CaCdZn2Te4 (R3m)

This crystal was derived from MgCdZn2Te4 (R3m; itself made from ZnTe by substitution) by replacing Mg by Ca.

Method
Structure relaxed by r2SCAN in our DFT code. Also run on that structure: the hybrid HSE06 (VASP). Relaxed separately: PBEsol (our DFT code).

Computing times, on virtual CPUs of a shared AMD EPYC server
Method | k-points | One run
r2SCAN (our DFT code) | 6×6×6 | 1.7 min on 1 CPU
PBEsol (our DFT code) | 6×6×6 | 58 s on 1 CPU
r2SCAN+D3(BJ)-ATM (our DFT code) | 6×6×6 | 54 s on 1 CPU
r2SCAN-L (VASP) | 6×6×6 | not given
HSE06 (VASP) | 4×4×4 | not given
DSH (our DFT code) | 4×4×4 | 2.1 min on 2 CPUs
One run is the wall time to compute the 8-atom cell from scratch, at fixed geometry with those k-points, plus any analysis of its bands, orbitals and charges, which differs between methods. One run of DSH (our DFT code) leaves out the run for its permittivity.

Spin-orbit coupling is left out of the properties listed below, though the crystal holds Te.

Structure
data_CaCdZn2Te4
_symmetry_space_group_name_H-M 'R3m'
_symmetry_Int_Tables_number 160
_cell_length_a 4.508
_cell_length_b 4.508
_cell_length_c 45.937
_cell_angle_alpha 90
_cell_angle_beta 90
_cell_angle_gamma 120
loop_
_atom_site_label
_atom_site_fract_x
_atom_site_fract_y
_atom_site_fract_z
Ca1 0 0 0.8734
Zn1 0 0 0.121
Zn2 0 0 0.6287
Cd1 0 0 0.3741
Te1 0 0 0.0635
Te2 0 0 0.8057
Te3 0 0 0.571
Te4 0 0 0.3125

Stability
At 0 K, r2SCAN finds a vibration that is very soft or unstable.

Properties
Property | r2SCAN | HSE06 | PBEsol
Band gap (eV) | 1.26 | 1.66 | 0.77
Formation energy (eV/atom) | −0.770 | n/a | −0.574
Volume per atom (Å³) | 33.68 | n/a | 32.70
Harmonic-mean electron mass (m_e) | 0.129 | n/a | 0.095
Harmonic-mean hole mass (m_e) | 0.43 | n/a | 0.37
Highest TO phonon at Γ (cm⁻¹) | 232 | n/a | 230

In r2SCAN the gap is nearly direct; the valence edge is mainly Te p; the conduction edge is mainly Zn s and Te s. The hybrid DSH in our DFT code disagrees on the band gap, giving 2.12 eV.